Relaxed structures: Zn2In2S5

In Zn2In2S5, one S atom in 20 (next to 1 Zn) was replaced by P, Se or Br. All runs used one cell of 36 atoms, in which the atoms and the lattice relaxed.

Zn2In2S5 (R3m), relaxed in r2SCAN+D4:
{"group": "R3m", "cell": {"a": 3.869, "c": 45.501}, "sites": [["In", "3a", 0, 0, 0.4144], ["In", "3a", 0, 0, 0.5925], ["S", "3a", 0, 0, 0.0483], ["S", "3a", 0, 0, 0.5106], ["S", "3a", 0, 0, 0.6472], ["S", "3a", 0, 0, 0.776], ["S", "3a", 0, 0, 0.9035], ["Zn", "3a", 0, 0, 0.8303], ["Zn", "3a", 0, 0, 0.9994]]}

P substituting for S (next to 1 Zn) in Zn2In2S5 (R3m), 1 in 20, spin-polarized, relaxed in r2SCAN+D3(BJ):
{"group": "R3m", "cell": {"a": 7.696, "c": 45.902}, "sites": [["In", "3a", 0, 0, 0.4142], ["In", "3a", 0, 0, 0.5937], ["In", "9b", 0.1669, 0.3339, 0.9266], ["In", "9b", 0.1695, 0.339, 0.7469], ["P", "3a", 0, 0, 0.0495], ["S", "3a", 0, 0, 0.5115], ["S", "3a", 0, 0, 0.6477], ["S", "3a", 0, 0, 0.7747], ["S", "3a", 0, 0, 0.9039], ["S", "9b", 0.0002, 0.5001, 0.6471], ["S", "9b", 0.0011, 0.5005, 0.5101], ["S", "9b", 0.0026, 0.5013, 0.0481], ["S", "9b", 0.1672, 0.3344, 0.2372], ["S", "9b", 0.1691, 0.3381, 0.1101], ["Zn", "3a", 0, 0, 0.0006], ["Zn", "3a", 0, 0, 0.8279], ["Zn", "9b", 0.0024, 0.5012, 0.9997], ["Zn", "9b", 0.1677, 0.3353, 0.1623]]}

P substituting for S (next to 1 Zn) in Zn2In2S5 (R3m), 1 in 20, spin-polarized, relaxed in rVV10:
{"group": "R3m", "cell": {"a": 7.832, "c": 46.586}, "sites": [["In", "3a", 0, 0, 0.4141], ["In", "3a", 0, 0, 0.5935], ["In", "9b", 0.1669, 0.3337, 0.9264], ["In", "9b", 0.1694, 0.3388, 0.7469], ["P", "3a", 0, 0, 0.0498], ["S", "3a", 0, 0, 0.512], ["S", "3a", 0, 0, 0.6477], ["S", "3a", 0, 0, 0.7748], ["S", "3a", 0, 0, 0.9033], ["S", "9b", 0.0005, 0.5002, 0.6472], ["S", "9b", 0.001, 0.5005, 0.5105], ["S", "9b", 0.0026, 0.5013, 0.0481], ["S", "9b", 0.1672, 0.3343, 0.2367], ["S", "9b", 0.1693, 0.3385, 0.1103], ["Zn", "3a", 0, 0, 0.0009], ["Zn", "3a", 0, 0, 0.8282], ["Zn", "9b", 0.0025, 0.5013, 0.9996], ["Zn", "9b", 0.1678, 0.3356, 0.1625]]}

P substituting for S (next to 1 Zn) in Zn2In2S5 (R3m), 1 in 20, spin-polarized, relaxed in r2SCAN+D4:
{"group": "R3m", "cell": {"a": 7.707, "c": 45.991}, "sites": [["In", "3a", 0, 0, 0.4062], ["In", "3a", 0, 0, 0.5859], ["In", "9b", 0.0005, 0.5002, 0.4066], ["In", "9b", 0.0057, 0.5029, 0.5864], ["P", "3a", 0, 0, 0.9504], ["S", "3a", 0, 0, 0.096], ["S", "3a", 0, 0, 0.2254], ["S", "3a", 0, 0, 0.3523], ["S", "3a", 0, 0, 0.4886], ["S", "9b", 0.0009, 0.5005, 0.096], ["S", "9b", 0.005, 0.5025, 0.2233], ["S", "9b", 0.1668, 0.3336, 0.6862], ["S", "9b", 0.1672, 0.3344, 0.8234], ["S", "9b", 0.168, 0.336, 0.2852], ["Zn", "3a", 0, 0, 0.1722], ["Zn", "3a", 0, 0, 0.9992], ["Zn", "9b", 0.0021, 0.5011, 0.1711], ["Zn", "9b", 0.1678, 0.3357, 0.3336]]}

Se substituting for S (next to 1 Zn) in Zn2In2S5 (R3m), 1 in 20, relaxed in r2SCAN+D3(BJ):
{"group": "R3m", "cell": {"a": 7.743, "c": 45.514}, "sites": [["In", "3a", 0, 0, 0.4146], ["In", "3a", 0, 0, 0.5939], ["In", "9b", 0.0027, 0.5014, 0.415], ["In", "9b", 0.1681, 0.3361, 0.9248], ["S", "3a", 0, 0, 0.5106], ["S", "3a", 0, 0, 0.6482], ["S", "3a", 0, 0, 0.7768], ["S", "3a", 0, 0, 0.9036], ["S", "9b", 0.0006, 0.5003, 0.0487], ["S", "9b", 0.1669, 0.3338, 0.1098], ["S", "9b", 0.1671, 0.3342, 0.8443], ["S", "9b", 0.1683, 0.3367, 0.9797], ["S", "9b", 0.1692, 0.3384, 0.2365], ["Se", "3a", 0, 0, 0.0473], ["Zn", "3a", 0, 0, 0.8313], ["Zn", "3a", 0, 0, 0.996], ["Zn", "9b", 0.0018, 0.5009, 0.9997], ["Zn", "9b", 0.1669, 0.3338, 0.1637]]}

Se substituting for S (next to 1 Zn) in Zn2In2S5 (R3m), 1 in 20, relaxed in rVV10:
{"group": "R3m", "cell": {"a": 7.873, "c": 46.392}, "sites": [["In", "3a", 0, 0, 0.4064], ["In", "3a", 0, 0, 0.5857], ["In", "9b", 0.0025, 0.5013, 0.4082], ["In", "9b", 0.1681, 0.3362, 0.9184], ["S", "3a", 0, 0, 0.0966], ["S", "3a", 0, 0, 0.2233], ["S", "3a", 0, 0, 0.3519], ["S", "3a", 0, 0, 0.4891], ["S", "9b", 0.0009, 0.5004, 0.489], ["S", "9b", 0.0011, 0.5006, 0.2236], ["S", "9b", 0.0033, 0.5017, 0.3534], ["S", "9b", 0.0038, 0.5019, 0.0971], ["S", "9b", 0.1668, 0.3336, 0.2847], ["Se", "3a", 0, 0, 0.9526], ["Zn", "3a", 0, 0, 0.0039], ["Zn", "3a", 0, 0, 0.1688], ["Zn", "9b", 0.0007, 0.5003, 0.1698], ["Zn", "9b", 0.1671, 0.3343, 0.3335]]}

Se substituting for S (next to 1 Zn) in Zn2In2S5 (R3m), 1 in 20, relaxed in r2SCAN+D4:
{"group": "R3m", "cell": {"a": 7.754, "c": 45.598}, "sites": [["In", "3a", 0, 0, 0.4061], ["In", "3a", 0, 0, 0.5854], ["In", "9b", 0.0027, 0.5014, 0.4085], ["In", "9b", 0.168, 0.3361, 0.9183], ["S", "3a", 0, 0, 0.0962], ["S", "3a", 0, 0, 0.2233], ["S", "3a", 0, 0, 0.3518], ["S", "3a", 0, 0, 0.4895], ["S", "9b", 0.0005, 0.5002, 0.2237], ["S", "9b", 0.0008, 0.5004, 0.4891], ["S", "9b", 0.0033, 0.5017, 0.3536], ["S", "9b", 0.0049, 0.5024, 0.0967], ["S", "9b", 0.167, 0.3339, 0.2847], ["Se", "3a", 0, 0, 0.9527], ["Zn", "3a", 0, 0, 0.0039], ["Zn", "3a", 0, 0, 0.1687], ["Zn", "9b", 0.0005, 0.5002, 0.1696], ["Zn", "9b", 0.1675, 0.335, 0.3336]]}

Br substituting for S (next to 1 Zn) in Zn2In2S5 (R3m), 1 in 20, relaxed in r2SCAN+D3(BJ):
{"group": "R3m", "cell": {"a": 7.75, "c": 46.23}, "sites": [["Br", "3a", 0, 0, 0.0435], ["In", "3a", 0, 0, 0.4133], ["In", "3a", 0, 0, 0.5947], ["In", "9b", 0.0141, 0.507, 0.4168], ["In", "9b", 0.1691, 0.3381, 0.9251], ["S", "3a", 0, 0, 0.5079], ["S", "3a", 0, 0, 0.6491], ["S", "3a", 0, 0, 0.779], ["S", "3a", 0, 0, 0.9045], ["S", "9b", 0.0022, 0.5011, 0.7751], ["S", "9b", 0.168, 0.3361, 0.8433], ["S", "9b", 0.1683, 0.3366, 0.3823], ["S", "9b", 0.1698, 0.3397, 0.2368], ["S", "9b", 0.1702, 0.3403, 0.9803], ["Zn", "3a", 0, 0, 0.8338], ["Zn", "3a", 0, 0, 0.9912], ["Zn", "9b", 0.0006, 0.5003, 0.8303], ["Zn", "9b", 0.1673, 0.3345, 0.3337]]}

Br substituting for S (next to 1 Zn) in Zn2In2S5 (R3m), 1 in 20, relaxed in rVV10:
{"group": "R3m", "cell": {"a": 7.882, "c": 46.962}, "sites": [["Br", "3a", 0, 0, 0.9565], ["In", "3a", 0, 0, 0.4057], ["In", "3a", 0, 0, 0.5872], ["In", "9b", 0.0044, 0.5022, 0.4083], ["In", "9b", 0.1733, 0.3466, 0.9164], ["S", "3a", 0, 0, 0.0961], ["S", "3a", 0, 0, 0.2209], ["S", "3a", 0, 0, 0.3511], ["S", "3a", 0, 0, 0.4913], ["S", "9b", 0.0029, 0.5015, 0.4896], ["S", "9b", 0.0039, 0.5019, 0.951], ["S", "9b", 0.0058, 0.5029, 0.097], ["S", "9b", 0.0069, 0.5035, 0.3531], ["S", "9b", 0.167, 0.334, 0.558], ["Zn", "3a", 0, 0, 0.0091], ["Zn", "3a", 0, 0, 0.1659], ["Zn", "9b", 0.0018, 0.5009, 0.9997], ["Zn", "9b", 0.1668, 0.3336, 0.5028]]}

Br substituting for S (next to 1 Zn) in Zn2In2S5 (R3m), 1 in 20, relaxed in r2SCAN+D4:
{"group": "R3m", "cell": {"a": 7.762, "c": 46.343}, "sites": [["Br", "3a", 0, 0, 0.0435], ["In", "3a", 0, 0, 0.4132], ["In", "3a", 0, 0, 0.5948], ["In", "9b", 0.0141, 0.5071, 0.4168], ["In", "9b", 0.169, 0.338, 0.9253], ["S", "3a", 0, 0, 0.5077], ["S", "3a", 0, 0, 0.6491], ["S", "3a", 0, 0, 0.7788], ["S", "3a", 0, 0, 0.9047], ["S", "9b", 0.0021, 0.5011, 0.775], ["S", "9b", 0.168, 0.336, 0.8431], ["S", "9b", 0.1684, 0.3367, 0.3823], ["S", "9b", 0.1697, 0.3393, 0.2371], ["S", "9b", 0.1701, 0.3402, 0.9804], ["Zn", "3a", 0, 0, 0.8337], ["Zn", "3a", 0, 0, 0.9912], ["Zn", "9b", 0.0005, 0.5003, 0.8303], ["Zn", "9b", 0.1674, 0.3347, 0.3338]]}
